Relaxed structures: In3AsSb2

The amount of Pb in In3AsSb2 was varied, by putting it in place of one In atom (next to 3 As and 1 Sb) in cells of 24 and 12 atoms. In each cell the atoms and the lattice relaxed.

Pb substituting for In (next to 3 As and 1 Sb) in In3AsSb2 (P3m1), 8.33% Pb, relaxed in PBEsol (VASP):
{"group": "P3m1", "cell": {"a": 9.097, "c": 11.048}, "sites": [["As", "1c", "2/3", "1/3", 0.2515], ["As", "3d", 0.1742, 0.3483, 0.2495], ["In", "1b", "1/3", "2/3", 0.6636], ["In", "1c", "2/3", "1/3", 0.0125], ["In", "3d", 0.1681, 0.3361, 0.0105], ["In", "3d", 0.3344, 0.1672, 0.6688], ["In", "3d", 0.5007, 0.0015, 0.3218], ["Pb", "1a", 0, 0, 0.3143], ["Sb", "1a", 0, 0, 0.5822], ["Sb", "1b", "1/3", "2/3", 0.9178], ["Sb", "3d", 0.3333, 0.1667, 0.9242], ["Sb", "3d", 0.5005, 0.001, 0.5779]]}

Pb substituting for In (next to 3 As and 1 Sb) in In3AsSb2 (P3m1), 16.7% Pb, relaxed in PBEsol (VASP):
12
Lattice="2.2921 -3.97 0 -4.5841 0 0 0 0 -22.1505" pbc="T T T"
Sb -2.292 -1.323 -21.239
In -2.292 -1.323 -18.412
Sb 0 -2.647 -17.458
In 0 -2.647 -14.622
As 0 0 -13.89
In 0 0 -11.247
Sb -2.292 -1.323 -10.281
In -2.292 -1.323 -7.462
Sb 0 -2.647 -6.491
Pb 0 -2.647 -3.523
As 0 0 -2.695
In 0 0 -0.045
